Relaxed structures: AgCuSbS4

One point defect at a time was put into AgCuSbS4: Sb-on-Cu antisite; Ag vacancy; Cu-on-Sb antisite. The perfect cell has 28 atoms. Its lattice was held, and the atoms relaxed.

AgCuSbS4 (Imma), relaxed in r2SCAN (VASP):
{"group": "Imma", "cell": {"a": 6.985, "b": 7.26, "c": 11.402}, "sites": [["Ag", "4e", 0, 0.25, 0.6689], ["Cu", "4c", 0.25, 0.25, 0.25], ["S", "8h", 0, 0.0406, 0.2264], ["S", "8i", 0.2445, 0.25, 0.5037], ["Sb", "4a", 0, 0, 0]]}

AgCuSbS4 (Imma), relaxed in PBEsol (VASP):
{"group": "Imma", "cell": {"a": 6.943, "b": 7.193, "c": 11.223}, "sites": [["Ag", "4e", 0, 0.25, 0.6658], ["Cu", "4c", 0.25, 0.25, 0.25], ["S", "8h", 0, 0.0407, 0.2297], ["S", "8i", 0.24, 0.25, 0.5004], ["Sb", "4a", 0, 0, 0]]}

A neutral Sb-on-Cu antisite in AgCuSbS4 (Imma), 28-atom cell, relaxed in r2SCAN (VASP):
28
Lattice="-6.9846 0 0 0 -7.2596 0 0 0 11.4019" pbc="T T T"
S -1.825 -5.448 0.041
S -1.826 -1.819 0.02
S -5.085 -1.819 0.166
Ag -3.79 -5.448 1.784
S -0.13 -3.458 2.578
S -0.13 -0.179 2.578
Sb -5.229 -1.819 2.777
S -3.402 -3.485 3.118
S -3.402 -0.153 3.118
Cu -1.668 -1.819 3.287
Ag -6.65 -5.448 3.82
S -5.415 -1.819 5.481
S -1.724 -5.448 5.628
S -1.696 -1.819 5.628
Sb -3.512 -7.228 5.766
S -5.318 -5.448 5.802
Sb -3.512 -3.669 5.766
Ag -0.061 -1.819 7.554
S -3.494 -6.975 8.32
S -3.494 -3.922 8.32
Cu -1.72 -5.448 8.419
Cu -5.221 -5.448 8.7
S -0.001 -6.99 8.752
S -0.001 -3.907 8.752
Ag -3.231 -1.819 9.418
Sb -0.073 -7.248 11.319
S -5.21 -5.448 11.253
Sb -0.073 -3.649 11.319

A neutral Sb-on-Cu antisite in AgCuSbS4 (Imma), 28-atom cell, relaxed in PBEsol (VASP):
28
Lattice="-6.9433 0 0 0 -7.1935 0 0 0 11.2231" pbc="T T T"
S -5.099 -1.802 0.038
S -1.854 -1.802 0.032
Ag -3.594 -5.399 1.689
S -0.223 -3.465 2.537
S -0.223 -0.139 2.537
Sb -5.207 -1.802 2.719
S -3.292 -3.483 3.077
S -3.292 -0.121 3.077
Cu -1.678 -1.802 3.206
Ag -6.753 -5.399 3.849
S -5.364 -1.802 5.464
S -1.67 -1.802 5.567
Sb -3.491 -7.167 5.681
S -5.305 -5.399 5.728
S -1.661 -5.399 5.659
Sb -3.491 -3.631 5.681
Ag -0.018 -1.802 7.432
S -3.453 -6.905 8.226
Cu -1.671 -5.399 8.198
S -3.453 -3.892 8.226
S -6.915 -6.918 8.582
Cu -5.157 -5.399 8.628
S -6.915 -3.879 8.582
Ag -3.306 -1.802 9.313
Sb -0.094 -7.185 11.136
S -5.174 -5.399 11.095
S -1.877 -5.399 11.114
Sb -0.094 -3.613 11.136

A neutral Ag vacancy in AgCuSbS4 (Imma), 28-atom cell, relaxed in r2SCAN (VASP):
27
Lattice="-6.9846 0 0 0 -7.2596 0 0 0 11.4019" pbc="T T T"
Sb 0 -7.208 0.029
Sb 0 -3.681 0.029
S -5.217 -5.445 0.207
S -1.767 -5.445 0.207
S 0 -3.285 2.606
S 0 -0.345 2.606
Cu -5.163 -1.815 2.788
Cu -1.822 -1.815 2.788
S -3.492 -3.367 3.064
S -3.492 -0.263 3.064
Ag 0 -5.445 3.728
S -5.262 -5.445 5.61
S -1.722 -5.445 5.61
Sb -3.492 -3.616 5.635
Sb -3.492 -0.013 5.635
S -5.279 -1.815 5.768
S -1.705 -1.815 5.768
Ag 0 -1.815 7.667
S -3.492 -6.961 8.267
S -3.492 -3.929 8.267
Cu -5.224 -5.445 8.551
Cu -1.761 -5.445 8.551
S 0 -6.945 8.84
S 0 -3.944 8.84
Ag -3.492 -1.815 9.493
S -5.223 -1.815 11.358
S -1.761 -1.815 11.358

A neutral Ag vacancy in AgCuSbS4 (Imma), 28-atom cell, relaxed in PBEsol (VASP):
27
Lattice="-6.9433 0 0 0 -7.1935 0 0 0 11.2231" pbc="T T T"
Sb 0 -7.137 0.029
Sb 0 -3.653 0.029
S -5.153 -5.395 0.187
S -1.791 -5.395 0.187
S 0 -3.258 2.594
S 0 -0.339 2.594
Cu -5.135 -1.798 2.703
Cu -1.808 -1.798 2.703
S -3.472 -3.336 2.968
S -3.472 -0.261 2.968
Ag 0 -5.395 3.709
Sb -3.472 -3.58 5.541
Sb -3.472 -0.016 5.541
S -5.26 -5.395 5.555
S -1.683 -5.395 5.555
S -5.281 -1.798 5.651
S -1.663 -1.798 5.651
Ag 0 -1.798 7.516
S -3.472 -6.898 8.173
S -3.472 -3.893 8.173
Cu -5.192 -5.395 8.424
Cu -1.752 -5.395 8.424
S 0 -6.88 8.668
S 0 -3.91 8.668
Ag -3.472 -1.798 9.387
S -5.164 -1.798 11.22
S -1.78 -1.798 11.22

A neutral Cu-on-Sb antisite in AgCuSbS4 (Imma), 28-atom cell, relaxed in r2SCAN (VASP):
{"group": "P2/m", "cell": {"a": 7.26, "b": 6.985, "c": 11.402, "beta": 90.0}, "sites": [["Ag", "2m", 0.2636, 0, 0.6746], ["Ag", "2n", 0.2467, 0.5, 0.8424], ["Cu", "1d", 0.5, 0, 0], ["Cu", "4o", 0.2504, 0.2509, 0.2494], ["S", "2m", 0.0458, 0, 0.2307], ["S", "2m", 0.4468, 0, 0.2211], ["S", "2n", 0.0426, 0.5, 0.2713], ["S", "2n", 0.4591, 0.5, 0.2719], ["S", "4o", 0.2489, 0.2461, 0.5084], ["S", "4o", 0.2612, 0.2344, 0.9899], ["Sb", "1a", 0, 0, 0], ["Sb", "1f", 0, 0.5, 0.5], ["Sb", "1h", 0.5, 0.5, 0.5]]}

A neutral Cu-on-Sb antisite in AgCuSbS4 (Imma), 28-atom cell, relaxed in PBEsol (VASP):
{"group": "P2/m", "cell": {"a": 7.193, "b": 6.943, "c": 11.223, "beta": 90.0}, "sites": [["Ag", "2m", 0.2617, 0, 0.6754], ["Ag", "2n", 0.244, 0.5, 0.8454], ["Cu", "1d", 0.5, 0, 0], ["Cu", "4o", 0.2534, 0.2542, 0.234], ["S", "2m", 0.0472, 0, 0.2304], ["S", "2m", 0.4554, 0, 0.2116], ["S", "2n", 0.0462, 0.5, 0.2652], ["S", "2n", 0.4609, 0.5, 0.2664], ["S", "4o", 0.2503, 0.2401, 0.5083], ["S", "4o", 0.2619, 0.241, 0.9955], ["Sb", "1a", 0, 0, 0], ["Sb", "1f", 0, 0.5, 0.5], ["Sb", "1h", 0.5, 0.5, 0.5]]}
